Crystal record: Ni6Al2BiSb (Pmm2)

This crystal was derived from Ni6In2BiSb (Pmm2; itself made from Ni3InSb by substitution) by replacing In by Al.

Method
Structure relaxed by r2SCAN in the program VASP. Relaxed separately: PBEsol (VASP) and the machine-learned potential MACE-MPA-0.

Computing times, on virtual CPUs of a shared Intel Xeon server
Method | k-points | One run
r2SCAN (VASP) | 8×7×5 | 3 min on 8 CPUs
PBEsol (VASP) | 8×7×5 | 2.7 min on 2 CPUs
SCAN (VASP) | 8×7×5 | 6.7 min on 6 CPUs
MACE-MPA-0 | n/a | under 1 s on 1 CPU
One run is the wall time to compute the 10-atom cell from scratch, at fixed geometry with those k-points, plus any analysis of its bands, orbitals and charges, which differs between methods.

The properties listed below are for a state with no moment on Ni. The density of states is a broadened average over interpolated bands, and can be 20% or more from the value at the Fermi level itself.

Properties
Formation energy (eV/atom): r2SCAN gives −0.085, PBEsol gives −0.139, MACE-MPA-0 gives −0.124
Volume per atom (Å³): r2SCAN gives 14.64, PBEsol gives 14.51, MACE-MPA-0 gives 15.19
Bulk modulus (GPa): MACE-MPA-0 gives 125
Density of states at E_F (states/eV per atom): r2SCAN gives 0.51, PBEsol gives 0.54

It has no band gap in r2SCAN, and the states at the Fermi level are mainly Ni d.

Stability
At 0 K, MACE-MPA-0 finds a vibration that is very soft or unstable.

Structure
The crystal is orthorhombic (Pmm2). Its primitive cell in POSCAR format:
Ni6Al2BiSb
1.0
0 0 4.1311
-4.9121 0 0
0 -7.2129 0
Ni Al Sb Bi
6 2 1 1
Direct
0.5 0.2404 0.8427
0.5 0.7596 0.8427
0 0.5 0.0064
0 0.243 0.3267
0 0.757 0.3267
0.5 0.5 0.4913
0 0 0.005
0.5 0 0.4917
0.5 0.5 0.165
0 0.5 0.6686